Relaxed structures: CrSi2

In CrSi2, one Si atom in 18 was replaced by O or Ru. All runs used one cell of 27 atoms, in which the atoms and the lattice relaxed.

O substituting for Si in CrSi2 (P6222), 1 in 18, relaxed in r2SCAN:
27
Lattice="-6.5167 -3.8041 -0.071 0 -7.6082 0 -2.1017 3.8041 6.3013" pbc="T T T"
Si -4.462 -8.861 -0.028
O 0 -7.141 0
Si -4.328 -6.308 -0.019
Cr -4.352 -3.776 0.024
Cr 0 -3.715 0
Si 0 -1.248 0
Si -3.223 -0.578 2.032
Si -5.404 -6.962 2.065
Cr -3.189 -5.681 2.072
Si -5.398 -4.43 2.093
Si -1.023 -4.44 2.089
Si -3.201 -3.151 2.061
Cr -1.059 -1.86 2.06
Si -0.968 0.691 2.078
Cr -5.374 -1.849 2.163
Si -7.595 -4.44 4.142
Si -3.221 -4.43 4.137
Cr -3.245 -1.849 4.067
Si -7.65 -6.917 4.152
Cr -5.429 -5.681 4.159
Si -5.417 -3.151 4.17
Cr -7.559 -1.86 4.171
Si -5.395 -0.578 4.198
Si -3.214 0.646 4.165
Cr -4.266 -3.776 6.206
Si -4.291 1.3 6.249
Si -4.157 -1.253 6.258

O substituting for Si in CrSi2 (P6222), 1 in 18, relaxed in PBEsol:
27
Lattice="-6.5186 -3.8041 -0.0706 0 -7.6081 0 -2.1025 3.8041 6.2867" pbc="T T T"
Si -4.473 -8.872 -0.031
O 0 -7.093 0
Si -4.328 -6.31 -0.021
Cr -4.354 -3.781 0.022
Cr 0 -3.717 0
Si 0 -1.239 0
Si -3.226 -0.583 2.024
Si -0.965 0.695 2.048
Si -5.407 -6.964 2.062
Cr -3.191 -5.683 2.065
Si -5.399 -4.435 2.083
Si -1.024 -4.433 2.092
Si -3.205 -3.153 2.058
Cr -1.061 -1.863 2.054
Cr -5.374 -1.85 2.156
Si -7.597 -4.433 4.124
Si -3.222 -4.435 4.133
Cr -3.247 -1.85 4.06
Si -7.656 -6.913 4.168
Cr -5.43 -5.683 4.151
Si -5.416 -3.153 4.158
Cr -7.56 -1.863 4.162
Si -5.395 -0.583 4.192
Si -3.214 0.644 4.154
Cr -4.267 -3.781 6.194
Si -4.148 -1.264 6.247
Si -4.293 1.298 6.237

O substituting for Si in CrSi2 (P6222), 1 in 18, relaxed in r2SCAN+rVV10:
27
Lattice="-6.5063 -3.7976 -0.0702 0 -7.5953 0 -2.099 3.7976 6.2919" pbc="T T T"
Si -4.456 -8.848 -0.028
O 0 -7.121 0
Si -4.321 -6.297 -0.019
Cr -4.347 -3.77 0.024
Cr 0 -3.709 0
Si 0 -1.245 0
Si -3.218 -0.578 2.029
Si -5.395 -6.951 2.063
Cr -3.185 -5.672 2.069
Si -5.389 -4.423 2.09
Si -1.022 -4.431 2.087
Si -3.197 -3.146 2.058
Cr -1.058 -1.857 2.056
Si -0.967 0.691 2.071
Cr -5.365 -1.847 2.159
Si -7.584 -4.431 4.135
Si -3.216 -4.423 4.131
Cr -3.24 -1.847 4.063
Si -7.639 -6.904 4.15
Cr -5.421 -5.672 4.153
Si -5.409 -3.146 4.164
Cr -7.548 -1.857 4.165
Si -5.388 -0.578 4.193
Si -3.21 0.644 4.159
Cr -4.259 -3.77 6.198
Si -4.149 -1.252 6.249
Si -4.284 1.298 6.24

O substituting for Si in CrSi2 (P6222), 1 in 18, relaxed in HSE06:
27
Lattice="-6.4836 -3.7931 -0.0784 0 -7.5861 0 -2.0836 3.7931 6.2771" pbc="T T T"
Si -4.468 -8.856 -0.036
O 0 -7.171 0
Si -4.304 -6.285 -0.021
Cr -4.346 -3.765 0.017
Cr 0 -3.715 0
Si 0 -1.29 0
Si -3.176 -3.164 2.036
Si -3.179 -0.543 2
Si -0.929 0.709 2.026
Si -5.376 -6.942 2.063
Cr -3.172 -5.658 2.056
Si -5.36 -4.414 2.089
Si -1.026 -4.403 2.103
Cr -1.049 -1.851 2.061
Cr -5.335 -1.844 2.212
Cr -3.232 -1.844 3.986
Cr -5.395 -5.658 4.143
Si -7.541 -4.403 4.096
Si -3.207 -4.414 4.109
Cr -7.518 -1.851 4.137
Si -3.191 0.645 4.136
Si -7.639 -6.878 4.173
Si -5.391 -3.164 4.163
Si -5.389 -0.543 4.199
Cr -4.221 -3.765 6.181
Si -4.099 -1.269 6.235
Si -4.263 1.302 6.219

Ru substituting for Si in CrSi2 (P6222), 1 in 18, relaxed in r2SCAN:
27
Lattice="-6.626 -3.8156 -0.0415 0 -7.6313 0 -2.1684 3.8156 6.2704" pbc="T T T"
Si -4.478 -8.936 -0.028
Si -4.417 -6.362 -0.02
Ru 0 -6.35 0
Si -2.148 -5.12 -0.013
Cr -4.328 -3.877 0.027
Cr 0 -3.705 0
Si 0 -1.166 0
Si -5.514 -4.437 2.039
Si -3.316 -0.615 2.036
Si -1.087 0.618 2.035
Si -5.499 -6.991 2.077
Cr -3.284 -5.727 2.085
Si -1.062 -4.468 2.091
Si -3.252 -3.211 2.089
Cr -1.089 -1.919 2.092
Cr -5.46 -1.882 2.152
Cr -5.511 -5.727 4.144
Si -7.732 -4.468 4.138
Si -5.542 -3.211 4.14
Cr -7.706 -1.919 4.137
Cr -3.334 -1.882 4.076
Si -7.707 -7.013 4.194
Si -3.28 -4.437 4.19
Si -5.479 -0.615 4.193
Si -3.295 0.641 4.151
Cr -4.467 -3.877 6.202
Si -4.377 1.269 6.248

Ru substituting for Si in CrSi2 (P6222), 1 in 18, relaxed in PBEsol:
27
Lattice="-6.6255 -3.8183 -0.0421 0 -7.6366 0 -2.1677 3.8183 6.265" pbc="T T T"
Si -4.491 -8.947 -0.026
Si -4.417 -6.366 -0.02
Ru 0 -6.356 0
Cr -4.326 -3.881 0.026
Cr 0 -3.698 0
Si 0 -1.166 0
Si -5.511 -4.442 2.039
Si -3.316 -0.617 2.032
Si -1.084 0.62 2.032
Si -5.501 -6.996 2.076
Cr -3.284 -5.728 2.08
Si -1.059 -4.471 2.088
Si -3.254 -3.212 2.084
Cr -1.086 -1.923 2.092
Cr -5.462 -1.884 2.157
Cr -5.51 -5.728 4.143
Si -7.734 -4.471 4.135
Si -5.539 -3.212 4.139
Cr -7.707 -1.923 4.131
Cr -3.331 -1.884 4.066
Si -3.292 0.641 4.147
Si -7.709 -7.016 4.191
Si -3.282 -4.442 4.184
Si -5.477 -0.617 4.191
Cr -4.468 -3.881 6.197
Si -4.302 -1.311 6.249
Si -4.376 1.271 6.242

Ru substituting for Si in CrSi2 (P6222), 1 in 18, relaxed in r2SCAN+rVV10:
27
Lattice="-6.6147 -3.8093 -0.0416 0 -7.6186 0 -2.1646 3.8093 6.2626" pbc="T T T"
Si -4.469 -8.921 -0.028
Si -4.41 -6.351 -0.02
Ru 0 -6.338 0
Si -2.146 -5.111 -0.014
Cr -4.321 -3.87 0.026
Cr 0 -3.699 0
Si 0 -1.165 0
Si -5.504 -4.43 2.036
Si -3.309 -0.615 2.034
Si -1.085 0.617 2.033
Si -5.49 -6.979 2.075
Cr -3.278 -5.717 2.082
Si -1.06 -4.461 2.088
Si -3.247 -3.206 2.086
Cr -5.451 -1.879 2.149
Cr -1.087 -1.916 2.089
Cr -5.501 -5.717 4.139
Si -7.719 -4.461 4.133
Si -5.532 -3.206 4.135
Cr -7.693 -1.916 4.132
Cr -3.328 -1.879 4.072
Si -3.289 0.639 4.146
Si -7.694 -7.002 4.188
Si -3.275 -4.43 4.185
Si -5.47 -0.615 4.187
Cr -4.458 -3.87 6.195
Si -4.369 1.267 6.241

Ru substituting for Si in CrSi2 (P6222), 1 in 18, relaxed in HSE06:
27
Lattice="-6.6008 -3.8026 -0.0297 0 -7.6051 0 -2.1711 3.8026 6.2414" pbc="T T T"
Si -4.399 -6.338 -0.014
Ru 0 -6.317 0
Si -2.151 -5.108 0.027
Cr -4.31 -3.881 0.042
Cr 0 -3.697 0
Si 0 -1.158 0
Si -5.492 -4.433 2.032
Si -3.311 -0.62 2.027
Si -1.117 0.621 2.017
Si -5.48 -6.965 2.072
Cr -3.273 -5.717 2.097
Si -1.073 -4.422 2.088
Si -3.249 -3.2 2.092
Cr -5.454 -1.888 2.11
Cr -1.108 -1.896 2.092
Cr -5.499 -5.717 4.114
Si -7.699 -4.422 4.124
Si -5.522 -3.2 4.119
Cr -7.664 -1.896 4.12
Cr -3.318 -1.888 4.102
Si -3.292 0.64 4.14
Si -7.655 -6.985 4.195
Si -3.28 -4.433 4.179
Si -5.461 -0.62 4.185
Si -6.621 -5.108 6.184
Cr -4.462 -3.881 6.17
Si -4.373 1.267 6.225
